Relaxed structures: CaNiH3

In CaNiH3, every Ni atom was replaced by Fe, Cu or Pd. Each began in the structure of CaNiH3, and the atoms and the lattice relaxed within its symmetry.

CaPdH3 (Pm-3m), relaxed in PBEsol (Quantum ESPRESSO):
{"group": "Pm-3m", "cell": {"a": 3.676}, "sites": [["Ca", "1b", 0.5, 0.5, 0.5], ["H", "3d", 0, 0, 0.5], ["Pd", "1a", 0, 0, 0]]}

CaPdH3 (Pm-3m), held on the lattice of CaNiH3, relaxed in PBEsol (Quantum ESPRESSO):
{"group": "Pm-3m", "cell": {"a": 3.479}, "sites": [["Ca", "1b", 0.5, 0.5, 0.5], ["H", "3d", 0, 0, 0.5], ["Pd", "1a", 0, 0, 0]]}
